Relaxed structures: CaCu4P2

Films of CaCu4P2 with (001) faces were cut to different thicknesses. Each has the bulk's composition, and bare surfaces. The in-plane lattice was held at the bulk's, and all atoms relaxed.

The (001) surface of CaCu4P2 (P42/mnm), 3.7 Å film, relaxed in r2SCAN (VASP):
14
Lattice="7.2562 0 0 0 7.2562 0 0 0 14.8737" pbc="T T F"
Ca 3.628 3.628 6.193
P 5.646 1.61 6.35
P 1.61 5.646 6.35
Cu 2.185 0.463 6.846
Cu 0.463 2.185 6.846
Cu 6.794 5.071 6.846
Cu 5.071 6.794 6.846
Cu 4.091 1.443 8.028
Cu 5.813 3.165 8.028
Cu 1.443 4.091 8.028
Cu 3.165 5.813 8.028
P 2.018 2.018 8.524
P 5.238 5.238 8.524
Ca 0 0 8.681

The (001) surface of CaCu4P2 (P42/mnm), 3.7 Å film, relaxed in PBEsol (Quantum ESPRESSO):
14
Lattice="7.185 0 0 0 7.185 0 0 0 14.8737" pbc="T T F"
Ca 3.592 3.592 6.285
P 5.597 1.588 6.364
P 1.588 5.597 6.364
Cu 2.204 0.485 6.801
Cu 0.485 2.204 6.801
Cu 6.7 4.981 6.801
Cu 4.981 6.7 6.801
Cu 4.077 1.388 8.072
Cu 5.797 3.108 8.072
Cu 1.388 4.077 8.072
Cu 3.108 5.797 8.072
P 2.005 2.005 8.51
P 5.18 5.18 8.51
Ca 0 0 8.589

The (001) surface of CaCu4P2 (P42/mnm), 5.6 Å film, relaxed in r2SCAN (VASP):
21
Lattice="7.2562 0 0 0 7.2562 0 0 0 16.7475" pbc="T T F"
P 5.604 1.653 6.335
Ca 3.628 3.628 6.293
P 1.653 5.604 6.335
Cu 2.367 0.448 6.823
Cu 0.448 2.367 6.823
Cu 6.808 4.889 6.823
Cu 4.889 6.808 6.823
Ca 0 0 8.374
Cu 4.249 1.334 8.374
P 2.129 2.129 8.374
Cu 5.922 3.007 8.374
Cu 1.334 4.249 8.374
P 5.127 5.127 8.374
Cu 3.007 5.922 8.374
Cu 2.367 0.448 9.925
Cu 0.448 2.367 9.925
Cu 6.808 4.889 9.925
Cu 4.889 6.808 9.925
P 5.604 1.653 10.412
P 1.653 5.604 10.412
Ca 3.628 3.628 10.454

The (001) surface of CaCu4P2 (P42/mnm), 5.6 Å film, relaxed in PBEsol (Quantum ESPRESSO):
21
Lattice="7.185 0 0 0 7.185 0 0 0 16.7475" pbc="T T F"
P 5.556 1.629 6.35
Ca 3.592 3.592 6.326
P 1.629 5.556 6.35
Cu 2.355 0.469 6.803
Cu 0.469 2.355 6.803
Cu 6.716 4.83 6.803
Cu 4.83 6.716 6.803
Ca 0 0 8.374
Cu 4.216 1.299 8.374
P 2.115 2.115 8.374
Cu 5.886 2.969 8.374
Cu 1.299 4.216 8.374
P 5.07 5.07 8.374
Cu 2.969 5.886 8.374
Cu 2.355 0.469 9.945
Cu 0.469 2.355 9.945
Cu 6.716 4.83 9.945
Cu 4.83 6.716 9.945
P 5.556 1.629 10.398
Ca 3.592 3.592 10.422
P 1.629 5.556 10.398

The (001) surface of CaCu4P2 (P42/mnm), 7.5 Å film, relaxed in r2SCAN (VASP):
28
Lattice="7.2562 0 0 0 7.2562 0 0 0 18.6212" pbc="T T F"
Ca 3.628 3.628 6.347
P 5.595 1.661 6.428
P 1.661 5.595 6.428
Cu 2.355 0.467 6.754
Cu 0.467 2.355 6.754
Cu 6.789 4.901 6.754
Cu 4.901 6.789 6.754
Ca 0 0 8.341
P 2.09 2.09 8.307
P 5.166 5.166 8.307
Cu 4.257 1.238 8.434
Cu 6.019 2.999 8.434
Cu 1.238 4.257 8.434
Cu 2.999 6.019 8.434
Cu 2.39 0.629 10.187
Cu 0.629 2.39 10.187
Cu 6.627 4.866 10.187
Cu 4.866 6.627 10.187
P 5.719 1.538 10.314
Ca 3.628 3.628 10.28
P 1.538 5.719 10.314
Cu 4.095 1.273 11.867
Cu 5.983 3.161 11.867
Cu 1.273 4.095 11.867
Cu 3.161 5.983 11.867
P 1.967 1.967 12.193
P 5.29 5.29 12.193
Ca 0 0 12.275

The (001) surface of CaCu4P2 (P42/mnm), 7.5 Å film, relaxed in PBEsol (Quantum ESPRESSO):
28
Lattice="7.185 0 0 0 7.185 0 0 0 18.6212" pbc="T T F"
P 5.543 1.642 6.446
Ca 3.592 3.592 6.386
P 1.642 5.543 6.446
Cu 2.349 0.482 6.748
Cu 0.482 2.349 6.748
Cu 6.703 4.836 6.748
Cu 4.836 6.703 6.748
Ca 0 0 8.342
P 2.073 2.073 8.324
P 5.112 5.112 8.324
Cu 4.22 1.217 8.438
Cu 5.968 2.965 8.438
Cu 1.217 4.22 8.438
Cu 2.965 5.968 8.438
Cu 2.375 0.627 10.183
Cu 0.627 2.375 10.183
Cu 6.558 4.81 10.183
Cu 4.81 6.558 10.183
P 5.665 1.52 10.297
Ca 3.592 3.592 10.28
P 1.52 5.665 10.297
Cu 4.075 1.244 11.873
Cu 5.941 3.11 11.873
Cu 1.244 4.075 11.873
Cu 3.11 5.941 11.873
Ca 0 0 12.235
P 1.951 1.951 12.175
P 5.234 5.234 12.175

The (001) surface of CaCu4P2 (P42/mnm), 9.4 Å film, relaxed in r2SCAN (VASP):
35
Lattice="7.2562 0 0 0 7.2562 0 0 0 20.495" pbc="T T F"
Ca 3.628 3.628 6.325
P 5.604 1.653 6.368
P 1.653 5.604 6.368
Cu 2.337 0.462 6.772
Cu 0.462 2.337 6.772
Cu 6.794 4.919 6.772
Cu 4.919 6.794 6.772
P 2.091 2.091 8.338
P 5.165 5.165 8.338
Ca 0 0 8.372
Cu 4.245 1.255 8.393
Cu 6.001 3.011 8.393
Cu 1.255 4.245 8.393
Cu 3.011 6.001 8.393
Cu 2.452 0.615 10.247
P 5.67 1.586 10.247
Cu 0.615 2.452 10.247
Ca 3.628 3.628 10.247
Cu 6.642 4.804 10.247
P 1.586 5.67 10.247
Cu 4.804 6.642 10.247
Ca 0 0 12.123
Cu 4.245 1.255 12.102
Cu 6.001 3.011 12.102
Cu 1.255 4.245 12.102
Cu 3.011 6.001 12.102
P 2.091 2.091 12.157
P 5.165 5.165 12.157
Cu 2.337 0.462 13.723
Cu 0.462 2.337 13.723
Cu 6.794 4.919 13.723
Cu 4.919 6.794 13.723
P 5.604 1.653 14.127
P 1.653 5.604 14.127
Ca 3.628 3.628 14.169

The (001) surface of CaCu4P2 (P42/mnm), 9.4 Å film, relaxed in PBEsol (Quantum ESPRESSO):
35
Lattice="7.185 0 0 0 7.185 0 0 0 20.495" pbc="T T F"
P 5.548 1.637 6.393
Ca 3.592 3.592 6.375
P 1.637 5.548 6.393
Cu 2.33 0.475 6.769
Cu 0.475 2.33 6.769
Cu 6.71 4.855 6.769
Cu 4.855 6.71 6.769
Ca 0 0 8.378
Cu 4.209 1.232 8.407
P 2.07 2.07 8.359
Cu 5.953 2.976 8.407
Cu 1.232 4.209 8.407
P 5.115 5.115 8.359
Cu 2.976 5.953 8.407
Cu 2.43 0.614 10.247
P 5.62 1.565 10.247
Cu 0.614 2.43 10.247
Ca 3.592 3.592 10.247
Cu 6.571 4.755 10.247
P 1.565 5.62 10.247
Cu 4.755 6.571 10.247
Ca 0 0 12.117
Cu 4.209 1.232 12.088
P 2.07 2.07 12.136
Cu 5.953 2.976 12.088
Cu 1.232 4.209 12.088
P 5.115 5.115 12.136
Cu 2.976 5.953 12.088
Cu 2.33 0.475 13.726
Cu 0.475 2.33 13.726
Cu 6.71 4.855 13.726
Cu 4.855 6.71 13.726
P 5.548 1.637 14.102
Ca 3.592 3.592 14.12
P 1.637 5.548 14.102
